Relaxed structures: ZrPtGe

Films of ZrPtGe with (001) faces were cut to different thicknesses. Each has the bulk's composition, and bare surfaces. The in-plane lattice was held at the bulk's, and all atoms relaxed.

ZrPtGe (Pnma), relaxed in r2SCAN+SOC:
{"group": "Pnma", "cell": {"a": 6.692, "b": 3.987, "c": 7.69}, "sites": [["Ge", "4c", 0.2455, 0.75, 0.6209], ["Pt", "4c", 0.1443, 0.25, 0.436], ["Zr", "4c", 0.027, 0.25, 0.8169]]}

The (001) surface of ZrPtGe (Pnma), 3.8 Å film, relaxed in r2SCAN:
6
Lattice="6.6954 0 0 0 3.9872 0 0 0 15.8026" pbc="T T F"
Ge 5.457 0.997 6.744
Zr 2.957 2.99 6.797
Pt 1.178 0.997 7.416
Pt 5.518 2.99 8.386
Zr 3.738 0.997 9.006
Ge 1.238 2.99 9.058

The (001) surface of ZrPtGe (Pnma), 3.8 Å film, relaxed in PBEsol:
6
Lattice="6.634 0 0 0 3.9621 0 0 0 15.8026" pbc="T T F"
Ge 5.378 0.991 6.737
Zr 2.937 2.972 6.814
Pt 1.147 0.991 7.446
Pt 5.487 2.972 8.356
Zr 3.697 0.991 8.988
Ge 1.256 2.972 9.066

The (001) surface of ZrPtGe (Pnma), 3.8 Å film, relaxed in r2SCAN+SOC:
6
Lattice="6.6922 0 0 0 3.9864 0 0 0 15.8026" pbc="T T F"
Ge 5.459 0.997 6.741
Zr 2.958 2.99 6.791
Pt 1.182 0.997 7.42
Pt 5.51 2.99 8.383
Zr 3.734 0.997 9.012
Ge 1.234 2.99 9.061

The (001) surface of ZrPtGe (Pnma), 7.7 Å film, relaxed in r2SCAN:
12
Lattice="6.6954 0 0 0 3.9872 0 0 0 19.6348" pbc="T T F"
Ge 5.347 0.997 6.735
Zr 3.101 2.99 6.673
Pt 1.187 0.997 7.294
Pt 5.538 2.99 8.369
Ge 1.428 2.99 8.872
Zr 3.485 0.997 9.197
Zr 0.138 0.997 10.438
Ge 4.776 2.99 10.763
Pt 2.19 2.99 11.266
Pt 4.535 0.997 12.341
Ge 1.999 0.997 12.9
Zr 6.448 2.99 12.962

The (001) surface of ZrPtGe (Pnma), 7.7 Å film, relaxed in PBEsol:
12
Lattice="6.634 0 0 0 3.9621 0 0 0 19.6348" pbc="T T F"
Ge 5.258 0.991 6.739
Zr 3.072 2.972 6.717
Pt 1.125 0.991 7.369
Pt 5.537 2.972 8.346
Ge 1.448 2.972 8.91
Zr 3.462 0.991 9.215
Zr 0.145 0.991 10.419
Ge 4.765 2.972 10.725
Pt 2.22 2.972 11.289
Pt 4.442 0.991 12.266
Ge 1.941 0.991 12.895
Zr 6.389 2.972 12.918

The (001) surface of ZrPtGe (Pnma), 7.7 Å film, relaxed in r2SCAN+SOC:
12
Lattice="6.6922 0 0 0 3.9864 0 0 0 19.6348" pbc="T T F"
Ge 5.347 0.997 6.738
Zr 3.099 2.99 6.674
Pt 1.185 0.997 7.302
Pt 5.536 2.99 8.375
Ge 1.427 2.99 8.869
Zr 3.483 0.997 9.202
Zr 0.137 0.997 10.433
Ge 4.774 2.99 10.766
Pt 2.189 2.99 11.26
Pt 4.531 0.997 12.333
Ge 2.001 0.997 12.896
Zr 6.445 2.99 12.96

The (001) surface of ZrPtGe (Pnma), 11.5 Å film, relaxed in r2SCAN:
18
Lattice="6.6954 0 0 0 3.9872 0 0 0 23.4669" pbc="T T F"
Ge 5.379 0.997 6.71
Zr 3.143 2.99 6.667
Pt 1.189 0.997 7.344
Pt 5.568 2.99 8.339
Ge 1.513 2.99 8.853
Zr 3.58 0.997 9.27
Zr 0.147 0.997 10.358
Ge 4.982 2.99 10.799
Pt 2.396 2.99 11.222
Pt 4.299 0.997 12.245
Ge 1.713 0.997 12.668
Zr 6.549 2.99 13.109
Zr 3.115 2.99 14.197
Ge 5.183 0.997 14.614
Pt 1.127 0.997 15.128
Pt 5.507 2.99 16.122
Zr 3.552 0.997 16.8
Ge 1.316 2.99 16.756

The (001) surface of ZrPtGe (Pnma), 11.5 Å film, relaxed in PBEsol:
18
Lattice="6.634 0 0 0 3.9621 0 0 0 23.4669" pbc="T T F"
Ge 5.288 0.991 6.733
Zr 3.11 2.972 6.705
Pt 1.145 0.991 7.39
Pt 5.548 2.972 8.342
Ge 1.501 2.972 8.884
Zr 3.537 0.991 9.276
Zr 0.152 0.991 10.37
Ge 4.936 2.972 10.785
Pt 2.37 2.972 11.247
Pt 4.264 0.991 12.22
Ge 1.698 0.991 12.682
Zr 6.482 2.972 13.097
Zr 3.097 2.972 14.191
Ge 5.133 0.991 14.583
Pt 1.086 0.991 15.125
Pt 5.489 2.972 16.077
Ge 1.346 2.972 16.733
Zr 3.524 0.991 16.762

The (001) surface of ZrPtGe (Pnma), 11.5 Å film, relaxed in r2SCAN+SOC:
18
Lattice="6.6922 0 0 0 3.9864 0 0 0 23.4669" pbc="T T F"
Ge 5.386 0.997 6.715
Zr 3.142 2.99 6.668
Pt 1.199 0.997 7.345
Pt 5.568 2.99 8.345
Ge 1.513 2.99 8.855
Zr 3.578 0.997 9.272
Zr 0.147 0.997 10.357
Ge 4.98 2.99 10.802
Pt 2.394 2.99 11.223
Pt 4.298 0.997 12.244
Ge 1.713 0.997 12.665
Zr 6.545 2.99 13.11
Zr 3.115 2.99 14.195
Ge 5.179 0.997 14.612
Pt 1.125 0.997 15.122
Pt 5.494 2.99 16.122
Zr 3.55 0.997 16.799
Ge 1.306 2.99 16.752

The (001) surface of ZrPtGe (Pnma), 15.3 Å film, relaxed in r2SCAN:
24
Lattice="6.6954 0 0 0 3.9872 0 0 0 27.299" pbc="T T F"
Zr 3.107 2.99 6.642
Ge 5.373 0.997 6.701
Pt 1.186 0.997 7.314
Pt 5.54 2.99 8.334
Ge 1.491 2.99 8.838
Zr 3.557 0.997 9.262
Zr 0.13 0.997 10.342
Ge 4.968 2.99 10.788
Pt 2.359 2.99 11.205
Pt 4.283 0.997 12.213
Ge 1.686 0.997 12.652
Zr 6.492 2.99 13.137
Zr 3.144 2.99 14.162
Ge 5.034 0.997 14.647
Pt 0.935 0.997 15.086
Pt 5.707 2.99 16.094
Ge 1.62 2.99 16.511
Zr 3.478 0.997 16.957
Zr 0.21 0.997 18.037
Ge 4.839 2.99 18.461
Pt 2.193 2.99 18.965
Pt 4.534 0.997 19.985
Ge 2.025 0.997 20.598
Zr 6.455 2.99 20.657

The (001) surface of ZrPtGe (Pnma), 15.3 Å film, relaxed in PBEsol:
24
Lattice="6.634 0 0 0 3.9621 0 0 0 27.299" pbc="T T F"
Ge 5.287 0.991 6.733
Zr 3.079 2.972 6.689
Pt 1.148 0.991 7.366
Pt 5.525 2.972 8.35
Ge 1.488 2.972 8.877
Zr 3.521 0.991 9.278
Zr 0.139 0.991 10.356
Ge 4.925 2.972 10.786
Pt 2.344 2.972 11.239
Pt 4.251 0.991 12.209
Ge 1.671 0.991 12.665
Zr 6.427 2.972 13.133
Zr 3.11 2.972 14.166
Ge 4.988 0.991 14.634
Pt 0.934 0.991 15.09
Pt 5.661 2.972 16.06
Ge 1.608 2.972 16.513
Zr 3.456 0.991 16.943
Zr 0.204 0.991 18.021
Ge 4.804 2.972 18.422
Pt 2.208 2.972 18.949
Pt 4.465 0.991 19.933
Ge 1.97 0.991 20.566
Zr 6.396 2.972 20.61

The (001) surface of ZrPtGe (Pnma), 15.3 Å film, relaxed in r2SCAN+SOC:
24
Lattice="6.6922 0 0 0 3.9864 0 0 0 27.299" pbc="T T F"
Zr 3.105 2.99 6.649
Ge 5.375 0.997 6.708
Pt 1.188 0.997 7.323
Pt 5.538 2.99 8.343
Ge 1.49 2.99 8.844
Zr 3.554 0.997 9.265
Zr 0.13 0.997 10.345
Ge 4.963 2.99 10.794
Pt 2.357 2.99 11.21
Pt 4.28 0.997 12.213
Ge 1.686 0.997 12.654
Zr 6.489 2.99 13.138
Zr 3.143 2.99 14.161
Ge 5.032 0.997 14.645
Pt 0.934 0.997 15.086
Pt 5.703 2.99 16.089
Ge 1.617 2.99 16.505
Zr 3.476 0.997 16.954
Zr 0.208 0.997 18.034
Ge 4.836 2.99 18.455
Pt 2.191 2.99 18.956
Pt 4.535 0.997 19.976
Ge 2.029 0.997 20.591
Zr 6.451 2.99 20.65
